Relaxed structures: ZnS

Biaxial strain was applied to ZnS in the (0001) plane. Positive strain is tensile. The atoms and the rest of the lattice relaxed, so that the only stress is the imposed one.

ZnS (R3m), +1.5% biaxial strain in the (0001) plane, relaxed in r2SCAN (VASP):
{"group": "R3m", "cell": {"a": 3.865, "c": 46.317}, "sites": [["S", "3a", 0, 0, 0.0503], ["S", "3a", 0, 0, 0.317], ["S", "3a", 0, 0, 0.517], ["S", "3a", 0, 0, 0.7835], ["S", "3a", 0, 0, 0.9169], ["Zn", "3a", 0, 0, 0.2665], ["Zn", "3a", 0, 0, 0.4664], ["Zn", "3a", 0, 0, 0.733], ["Zn", "3a", 0, 0, 0.8664], ["Zn", "3a", 0, 0, 0.9998]]}

ZnS (R3m), +1.5% biaxial strain in the (0001) plane, relaxed in PBEsol (VASP):
{"group": "R3m", "cell": {"a": 3.844, "c": 46.031}, "sites": [["S", "3a", 0, 0, 0.0831], ["S", "3a", 0, 0, 0.2165], ["S", "3a", 0, 0, 0.483], ["S", "3a", 0, 0, 0.683], ["S", "3a", 0, 0, 0.9497], ["Zn", "3a", 0, 0, 0.0002], ["Zn", "3a", 0, 0, 0.1336], ["Zn", "3a", 0, 0, 0.267], ["Zn", "3a", 0, 0, 0.5336], ["Zn", "3a", 0, 0, 0.7336]]}

ZnS (R3m), +1.5% biaxial strain in the (0001) plane, relaxed in LDA (SIESTA):
{"group": "R3m", "cell": {"a": 3.825, "c": 45.769}, "sites": [["S", "3a", 0, 0, 0.0831], ["S", "3a", 0, 0, 0.2164], ["S", "3a", 0, 0, 0.483], ["S", "3a", 0, 0, 0.683], ["S", "3a", 0, 0, 0.9497], ["Zn", "3a", 0, 0, 0.0003], ["Zn", "3a", 0, 0, 0.1336], ["Zn", "3a", 0, 0, 0.267], ["Zn", "3a", 0, 0, 0.5336], ["Zn", "3a", 0, 0, 0.7336]]}

ZnS (R3m), +3% biaxial strain in the (0001) plane, relaxed in r2SCAN (VASP):
{"group": "R3m", "cell": {"a": 3.922, "c": 45.888}, "sites": [["S", "3a", 0, 0, 0.0829], ["S", "3a", 0, 0, 0.2162], ["S", "3a", 0, 0, 0.4828], ["S", "3a", 0, 0, 0.6827], ["S", "3a", 0, 0, 0.9494], ["Zn", "3a", 0, 0, 0.0005], ["Zn", "3a", 0, 0, 0.1339], ["Zn", "3a", 0, 0, 0.2673], ["Zn", "3a", 0, 0, 0.5339], ["Zn", "3a", 0, 0, 0.7338]]}

ZnS (R3m), +3% biaxial strain in the (0001) plane, relaxed in PBEsol (VASP):
{"group": "R3m", "cell": {"a": 3.901, "c": 45.624}, "sites": [["S", "3a", 0, 0, 0.0505], ["S", "3a", 0, 0, 0.3173], ["S", "3a", 0, 0, 0.5173], ["S", "3a", 0, 0, 0.7838], ["S", "3a", 0, 0, 0.9172], ["Zn", "3a", 0, 0, 0.2662], ["Zn", "3a", 0, 0, 0.4661], ["Zn", "3a", 0, 0, 0.7327], ["Zn", "3a", 0, 0, 0.8661], ["Zn", "3a", 0, 0, 0.9995]]}

ZnS (R3m), +3% biaxial strain in the (0001) plane, relaxed in LDA (SIESTA):
{"group": "R3m", "cell": {"a": 3.882, "c": 45.304}, "sites": [["S", "3a", 0, 0, 0.0828], ["S", "3a", 0, 0, 0.2161], ["S", "3a", 0, 0, 0.4827], ["S", "3a", 0, 0, 0.6826], ["S", "3a", 0, 0, 0.9494], ["Zn", "3a", 0, 0, 0.0006], ["Zn", "3a", 0, 0, 0.134], ["Zn", "3a", 0, 0, 0.2673], ["Zn", "3a", 0, 0, 0.5339], ["Zn", "3a", 0, 0, 0.7339]]}

ZnS (R3m), +4.5% biaxial strain in the (0001) plane, relaxed in r2SCAN (VASP):
{"group": "R3m", "cell": {"a": 3.979, "c": 45.504}, "sites": [["S", "3a", 0, 0, 0.0508], ["S", "3a", 0, 0, 0.3175], ["S", "3a", 0, 0, 0.5175], ["S", "3a", 0, 0, 0.784], ["S", "3a", 0, 0, 0.9173], ["Zn", "3a", 0, 0, 0.266], ["Zn", "3a", 0, 0, 0.4659], ["Zn", "3a", 0, 0, 0.7325], ["Zn", "3a", 0, 0, 0.8659], ["Zn", "3a", 0, 0, 0.9993]]}

ZnS (R3m), +4.5% biaxial strain in the (0001) plane, relaxed in PBEsol (VASP):
{"group": "R3m", "cell": {"a": 3.957, "c": 45.231}, "sites": [["S", "3a", 0, 0, 0.0508], ["S", "3a", 0, 0, 0.3176], ["S", "3a", 0, 0, 0.5175], ["S", "3a", 0, 0, 0.784], ["S", "3a", 0, 0, 0.9174], ["Zn", "3a", 0, 0, 0.266], ["Zn", "3a", 0, 0, 0.4659], ["Zn", "3a", 0, 0, 0.7325], ["Zn", "3a", 0, 0, 0.8659], ["Zn", "3a", 0, 0, 0.9993]]}

ZnS (R3m), +4.5% biaxial strain in the (0001) plane, relaxed in LDA (SIESTA):
{"group": "R3m", "cell": {"a": 3.938, "c": 44.863}, "sites": [["S", "3a", 0, 0, 0.0509], ["S", "3a", 0, 0, 0.3176], ["S", "3a", 0, 0, 0.5176], ["S", "3a", 0, 0, 0.7841], ["S", "3a", 0, 0, 0.9175], ["Zn", "3a", 0, 0, 0.2658], ["Zn", "3a", 0, 0, 0.4658], ["Zn", "3a", 0, 0, 0.7324], ["Zn", "3a", 0, 0, 0.8658], ["Zn", "3a", 0, 0, 0.9991]]}

ZnS (R3m), +4.5% biaxial strain in the (0001) plane, other dimensions held, relaxed in r2SCAN (VASP):
{"group": "R3m", "cell": {"a": 3.979, "c": 46.716}, "sites": [["S", "3a", 0, 0, 0.0504], ["S", "3a", 0, 0, 0.3171], ["S", "3a", 0, 0, 0.5171], ["S", "3a", 0, 0, 0.7836], ["S", "3a", 0, 0, 0.917], ["Zn", "3a", 0, 0, 0.2663], ["Zn", "3a", 0, 0, 0.4663], ["Zn", "3a", 0, 0, 0.7329], ["Zn", "3a", 0, 0, 0.8663], ["Zn", "3a", 0, 0, 0.9997]]}

ZnS (R3m), +4.5% biaxial strain in the (0001) plane, other dimensions held, relaxed in PBEsol (VASP):
{"group": "R3m", "cell": {"a": 3.957, "c": 46.472}, "sites": [["S", "3a", 0, 0, 0.0504], ["S", "3a", 0, 0, 0.3172], ["S", "3a", 0, 0, 0.5171], ["S", "3a", 0, 0, 0.7836], ["S", "3a", 0, 0, 0.917], ["Zn", "3a", 0, 0, 0.2663], ["Zn", "3a", 0, 0, 0.4663], ["Zn", "3a", 0, 0, 0.7329], ["Zn", "3a", 0, 0, 0.8663], ["Zn", "3a", 0, 0, 0.9996]]}

ZnS (R3m), +4.5% biaxial strain in the (0001) plane, other dimensions held, relaxed in LDA (SIESTA):
{"group": "R3m", "cell": {"a": 3.938, "c": 46.242}, "sites": [["S", "3a", 0, 0, 0.0505], ["S", "3a", 0, 0, 0.3172], ["S", "3a", 0, 0, 0.5172], ["S", "3a", 0, 0, 0.7837], ["S", "3a", 0, 0, 0.9171], ["Zn", "3a", 0, 0, 0.2662], ["Zn", "3a", 0, 0, 0.4662], ["Zn", "3a", 0, 0, 0.7328], ["Zn", "3a", 0, 0, 0.8662], ["Zn", "3a", 0, 0, 0.9996]]}
